Relaxed structures: Pb3O4

Biaxial strain was applied to Pb3O4 in the (001) plane. Positive strain is tensile. The atoms and the rest of the lattice relaxed, so that the only stress is the imposed one.

Pb3O4 (Pbam), relaxed in HSE06:
{"group": "Pbam", "cell": {"a": 7.143, "b": 9.945, "c": 3.438}, "sites": [["O", "4g", 0.1543, 0.1848, 0], ["O", "4h", 0.1448, 0.9044, 0.5], ["Pb", "2a", 0, 0, 0], ["Pb", "4h", 0.0322, 0.3074, 0.5]]}

Pb3O4 (Pbam), relaxed in r2SCAN+rVV10:
{"group": "Pbam", "cell": {"a": 6.815, "b": 9.863, "c": 3.431}, "sites": [["O", "4g", 0.1469, 0.1937, 0], ["O", "4h", 0.1623, 0.9099, 0.5], ["Pb", "2a", 0, 0, 0], ["Pb", "4h", 0.0078, 0.6874, 0.5]]}

Pb3O4 (Pbam), -1% biaxial strain in the (001) plane, relaxed in HSE06:
{"group": "Pbam", "cell": {"a": 7.071, "b": 9.846, "c": 3.45}, "sites": [["O", "4g", 0.1523, 0.1872, 0], ["O", "4h", 0.1477, 0.9054, 0.5], ["Pb", "2a", 0, 0, 0], ["Pb", "4h", 0.0251, 0.3095, 0.5]]}

Pb3O4 (Pbam), -1% biaxial strain in the (001) plane, relaxed in PBEsol:
{"group": "Pbam", "cell": {"a": 6.728, "b": 9.833, "c": 3.459}, "sites": [["O", "4g", 0.1472, 0.195, 0], ["O", "4h", 0.1664, 0.9113, 0.5], ["Pb", "2a", 0, 0, 0], ["Pb", "4h", 0.0191, 0.6877, 0.5]]}

Pb3O4 (Pbam), -1% biaxial strain in the (001) plane, relaxed in r2SCAN:
{"group": "Pbam", "cell": {"a": 6.883, "b": 9.848, "c": 3.462}, "sites": [["O", "4g", 0.1477, 0.1928, 0], ["O", "4h", 0.1586, 0.9088, 0.5], ["Pb", "2a", 0, 0, 0], ["Pb", "4h", 0.0001, 0.3118, 0.5]]}

Pb3O4 (Pbam), -1% biaxial strain in the (001) plane, relaxed in r2SCAN+rVV10:
{"group": "Pbam", "cell": {"a": 6.746, "b": 9.765, "c": 3.447}, "sites": [["O", "4g", 0.1455, 0.1957, 0], ["O", "4h", 0.1647, 0.9109, 0.5], ["Pb", "2a", 0, 0, 0], ["Pb", "4h", 0.0148, 0.6856, 0.5]]}

Pb3O4 (Pbam), -0.5% biaxial strain in the (001) plane, relaxed in HSE06:
{"group": "Pbam", "cell": {"a": 7.107, "b": 9.895, "c": 3.444}, "sites": [["O", "4g", 0.1533, 0.186, 0], ["O", "4h", 0.1463, 0.9049, 0.5], ["Pb", "2a", 0, 0, 0], ["Pb", "4h", 0.0285, 0.3084, 0.5]]}

Pb3O4 (Pbam), -0.5% biaxial strain in the (001) plane, relaxed in PBEsol:
{"group": "Pbam", "cell": {"a": 6.762, "b": 9.882, "c": 3.451}, "sites": [["O", "4g", 0.1479, 0.1941, 0], ["O", "4h", 0.1651, 0.9108, 0.5], ["Pb", "2a", 0, 0, 0], ["Pb", "4h", 0.0155, 0.6887, 0.5]]}

Pb3O4 (Pbam), -0.5% biaxial strain in the (001) plane, relaxed in r2SCAN:
{"group": "Pbam", "cell": {"a": 6.918, "b": 9.897, "c": 3.456}, "sites": [["O", "4g", 0.1486, 0.1917, 0], ["O", "4h", 0.1573, 0.9083, 0.5], ["Pb", "2a", 0, 0, 0], ["Pb", "4h", 0.0036, 0.3109, 0.5]]}

Pb3O4 (Pbam), -0.5% biaxial strain in the (001) plane, relaxed in r2SCAN+rVV10:
{"group": "Pbam", "cell": {"a": 6.78, "b": 9.814, "c": 3.439}, "sites": [["O", "4g", 0.1461, 0.1948, 0], ["O", "4h", 0.1636, 0.9104, 0.5], ["Pb", "2a", 0, 0, 0], ["Pb", "4h", 0.0114, 0.6865, 0.5]]}

Pb3O4 (Pbam), +0.5% biaxial strain in the (001) plane, relaxed in HSE06:
{"group": "Pbam", "cell": {"a": 7.178, "b": 9.995, "c": 3.434}, "sites": [["O", "4g", 0.1553, 0.1835, 0], ["O", "4h", 0.1432, 0.904, 0.5], ["Pb", "2a", 0, 0, 0], ["Pb", "4h", 0.0355, 0.3063, 0.5]]}

Pb3O4 (Pbam), +0.5% biaxial strain in the (001) plane, relaxed in PBEsol:
{"group": "Pbam", "cell": {"a": 6.83, "b": 9.982, "c": 3.439}, "sites": [["O", "4g", 0.1495, 0.1919, 0], ["O", "4h", 0.1622, 0.9096, 0.5], ["Pb", "2a", 0, 0, 0], ["Pb", "4h", 0.0083, 0.6908, 0.5]]}

Pb3O4 (Pbam), +0.5% biaxial strain in the (001) plane, relaxed in r2SCAN:
{"group": "Pbam", "cell": {"a": 6.988, "b": 9.997, "c": 3.444}, "sites": [["O", "4g", 0.1505, 0.1894, 0], ["O", "4h", 0.1544, 0.9072, 0.5], ["Pb", "2a", 0, 0, 0], ["Pb", "4h", 0.0108, 0.3089, 0.5]]}

Pb3O4 (Pbam), +0.5% biaxial strain in the (001) plane, relaxed in r2SCAN+rVV10:
{"group": "Pbam", "cell": {"a": 6.848, "b": 9.913, "c": 3.425}, "sites": [["O", "4g", 0.1476, 0.1927, 0], ["O", "4h", 0.161, 0.9095, 0.5], ["Pb", "2a", 0, 0, 0], ["Pb", "4h", 0.0042, 0.6882, 0.5]]}

Pb3O4 (Pbam), +1% biaxial strain in the (001) plane, relaxed in HSE06:
{"group": "Pbam", "cell": {"a": 7.214, "b": 10.045, "c": 3.429}, "sites": [["O", "4g", 0.1562, 0.1822, 0], ["O", "4h", 0.1418, 0.9036, 0.5], ["Pb", "2a", 0, 0, 0], ["Pb", "4h", 0.0387, 0.3051, 0.5]]}

Pb3O4 (Pbam), +1% biaxial strain in the (001) plane, relaxed in PBEsol:
{"group": "Pbam", "cell": {"a": 6.864, "b": 10.031, "c": 3.434}, "sites": [["O", "4g", 0.1503, 0.1908, 0], ["O", "4h", 0.1607, 0.9091, 0.5], ["Pb", "2a", 0, 0, 0], ["Pb", "4h", 0.0046, 0.6919, 0.5]]}

Pb3O4 (Pbam), +1% biaxial strain in the (001) plane, relaxed in r2SCAN:
{"group": "Pbam", "cell": {"a": 7.022, "b": 10.047, "c": 3.438}, "sites": [["O", "4g", 0.1515, 0.1883, 0], ["O", "4h", 0.153, 0.9067, 0.5], ["Pb", "2a", 0, 0, 0], ["Pb", "4h", 0.0143, 0.3079, 0.5]]}

Pb3O4 (Pbam), +1% biaxial strain in the (001) plane, relaxed in r2SCAN+rVV10:
{"group": "Pbam", "cell": {"a": 6.882, "b": 9.962, "c": 3.419}, "sites": [["O", "4g", 0.1484, 0.1916, 0], ["O", "4h", 0.1597, 0.909, 0.5], ["Pb", "2a", 0, 0, 0], ["Pb", "4h", 0.0007, 0.6892, 0.5]]}

Pb3O4 (Pbam), +1% biaxial strain in the (001) plane, other dimensions held, relaxed in HSE06:
{"group": "Pbam", "cell": {"a": 7.214, "b": 10.045, "c": 3.439}, "sites": [["O", "4g", 0.1561, 0.1822, 0], ["O", "4h", 0.1415, 0.9035, 0.5], ["Pb", "2a", 0, 0, 0], ["Pb", "4h", 0.0389, 0.3048, 0.5]]}

Pb3O4 (Pbam), +1% biaxial strain in the (001) plane, other dimensions held, relaxed in PBEsol:
{"group": "Pbam", "cell": {"a": 6.864, "b": 10.031, "c": 3.445}, "sites": [["O", "4g", 0.1503, 0.1907, 0], ["O", "4h", 0.1603, 0.9091, 0.5], ["Pb", "2a", 0, 0, 0], ["Pb", "4h", 0.0039, 0.6921, 0.5]]}

Pb3O4 (Pbam), +1% biaxial strain in the (001) plane, other dimensions held, relaxed in r2SCAN:
{"group": "Pbam", "cell": {"a": 7.022, "b": 10.047, "c": 3.449}, "sites": [["O", "4g", 0.1514, 0.1882, 0], ["O", "4h", 0.1526, 0.9067, 0.5], ["Pb", "2a", 0, 0, 0], ["Pb", "4h", 0.0147, 0.3076, 0.5]]}

Pb3O4 (Pbam), +1% biaxial strain in the (001) plane, other dimensions held, relaxed in r2SCAN+rVV10:
{"group": "Pbam", "cell": {"a": 6.882, "b": 9.962, "c": 3.432}, "sites": [["O", "4g", 0.1483, 0.1916, 0], ["O", "4h", 0.1592, 0.9089, 0.5], ["Pb", "2a", 0, 0, 0], ["Pb", "4h", 0.0002, 0.6895, 0.5]]}
